Relaxed structures: Pb2SnSe3

In Pb2SnSe3, one Se atom in 12 (next to 6 Pb) was replaced by Cl, Te or I. All runs used one cell of 24 atoms, in which the atoms and the lattice relaxed.

Pb2SnSe3 (P-3m1), relaxed in PBE (CP2K):
{"group": "P-3m1", "cell": {"a": 4.378, "c": 10.74}, "sites": [["Pb", "2d", "1/3", "2/3", 0.8307], ["Se", "1a", 0, 0, 0], ["Se", "2d", "1/3", "2/3", 0.3393], ["Sn", "1b", 0, 0, 0.5]]}

Cl substituting for Se (next to 6 Pb) in Pb2SnSe3 (P-3m1), 1 in 12, relaxed in r2SCAN (VASP):
{"group": "P-3m1", "cell": {"a": 8.679, "c": 10.634}, "sites": [["Cl", "1a", 0, 0, 0], ["Pb", "2d", "1/3", "2/3", 0.8306], ["Pb", "6i", 0.1702, 0.3405, 0.1736], ["Se", "2d", "1/3", "2/3", 0.3358], ["Se", "3e", 0, 0.5, 0], ["Se", "6i", 0.1669, 0.3339, 0.6593], ["Sn", "1b", 0, 0, 0.5], ["Sn", "3f", 0, 0.5, 0.5]]}

Cl substituting for Se (next to 6 Pb) in Pb2SnSe3 (P-3m1), 1 in 12, relaxed in PBEsol (VASP):
{"group": "P-3m1", "cell": {"a": 8.574, "c": 10.503}, "sites": [["Cl", "1a", 0, 0, 0], ["Pb", "2d", "1/3", "2/3", 0.8304], ["Pb", "6i", 0.1698, 0.3396, 0.1733], ["Se", "2d", "1/3", "2/3", 0.3369], ["Se", "3e", 0, 0.5, 0], ["Se", "6i", 0.1669, 0.3338, 0.6593], ["Sn", "1b", 0, 0, 0.5], ["Sn", "3f", 0, 0.5, 0.5]]}

Cl substituting for Se (next to 6 Pb) in Pb2SnSe3 (P-3m1), 1 in 12, relaxed in PBE (CP2K):
{"group": "P-3m1", "cell": {"a": 8.812, "c": 10.657}, "sites": [["Cl", "1a", 0, 0, 0], ["Pb", "2d", "1/3", "2/3", 0.8307], ["Pb", "6i", 0.17, 0.34, 0.1733], ["Se", "2d", "1/3", "2/3", 0.3355], ["Se", "3e", 0, 0.5, 0], ["Se", "6i", 0.1669, 0.3338, 0.6602], ["Sn", "1b", 0, 0, 0.5], ["Sn", "3f", 0, 0.5, 0.5]]}

Te substituting for Se (next to 6 Pb) in Pb2SnSe3 (P-3m1), 1 in 12, relaxed in r2SCAN (VASP):
{"group": "P-3m1", "cell": {"a": 8.705, "c": 10.686}, "sites": [["Pb", "2d", "1/3", "2/3", 0.8315], ["Pb", "6i", 0.1709, 0.3418, 0.1745], ["Se", "2d", "1/3", "2/3", 0.3473], ["Se", "3e", 0, 0.5, 0], ["Se", "6i", 0.1666, 0.3333, 0.6602], ["Sn", "1b", 0, 0, 0.5], ["Sn", "3f", 0, 0.5, 0.5], ["Te", "1a", 0, 0, 0]]}

Te substituting for Se (next to 6 Pb) in Pb2SnSe3 (P-3m1), 1 in 12, relaxed in PBEsol (VASP):
{"group": "P-3m1", "cell": {"a": 8.583, "c": 10.539}, "sites": [["Pb", "2d", "1/3", "2/3", 0.8312], ["Pb", "6i", 0.1711, 0.3422, 0.1748], ["Se", "2d", "1/3", "2/3", 0.348], ["Se", "3e", 0, 0.5, 0], ["Se", "6i", 0.1668, 0.3336, 0.6598], ["Sn", "1b", 0, 0, 0.5], ["Sn", "3f", 0, 0.5, 0.5], ["Te", "1a", 0, 0, 0]]}

Te substituting for Se (next to 6 Pb) in Pb2SnSe3 (P-3m1), 1 in 12, relaxed in PBE (CP2K):
{"group": "P-3m1", "cell": {"a": 8.796, "c": 10.774}, "sites": [["Pb", "2d", "1/3", "2/3", 0.8315], ["Pb", "6i", 0.1708, 0.3416, 0.1742], ["Se", "2d", "1/3", "2/3", 0.3467], ["Se", "3e", 0, 0.5, 0], ["Se", "6i", 0.1667, 0.3334, 0.6608], ["Sn", "1b", 0, 0, 0.5], ["Sn", "3f", 0, 0.5, 0.5], ["Te", "1a", 0, 0, 0]]}

I substituting for Se (next to 6 Pb) in Pb2SnSe3 (P-3m1), 1 in 12, relaxed in r2SCAN (VASP):
{"group": "P-3m1", "cell": {"a": 8.798, "c": 10.566}, "sites": [["I", "1a", 0, 0, 0], ["Pb", "2d", "1/3", "2/3", 0.8329], ["Pb", "6i", 0.1757, 0.3515, 0.1817], ["Se", "2d", "1/3", "2/3", 0.3476], ["Se", "3e", 0, 0.5, 0], ["Se", "6i", 0.1668, 0.3336, 0.6599], ["Sn", "1b", 0, 0, 0.5], ["Sn", "3f", 0, 0.5, 0.5]]}

I substituting for Se (next to 6 Pb) in Pb2SnSe3 (P-3m1), 1 in 12, relaxed in PBEsol (VASP):
{"group": "P-3m1", "cell": {"a": 8.688, "c": 10.435}, "sites": [["I", "1a", 0, 0, 0], ["Pb", "2d", "1/3", "2/3", 0.8321], ["Pb", "6i", 0.1757, 0.3513, 0.1811], ["Se", "2d", "1/3", "2/3", 0.3489], ["Se", "3e", 0, 0.5, 0], ["Se", "6i", 0.1668, 0.3335, 0.6599], ["Sn", "1b", 0, 0, 0.5], ["Sn", "3f", 0, 0.5, 0.5]]}

I substituting for Se (next to 6 Pb) in Pb2SnSe3 (P-3m1), 1 in 12, relaxed in PBE (CP2K):
{"group": "P-3m1", "cell": {"a": 8.884, "c": 10.697}, "sites": [["I", "1a", 0, 0, 0], ["Pb", "2d", "1/3", "2/3", 0.8328], ["Pb", "6i", 0.1755, 0.3509, 0.1808], ["Se", "2d", "1/3", "2/3", 0.3466], ["Se", "3e", 0, 0.5, 0], ["Se", "6i", 0.1668, 0.3336, 0.6607], ["Sn", "1b", 0, 0, 0.5], ["Sn", "3f", 0, 0.5, 0.5]]}
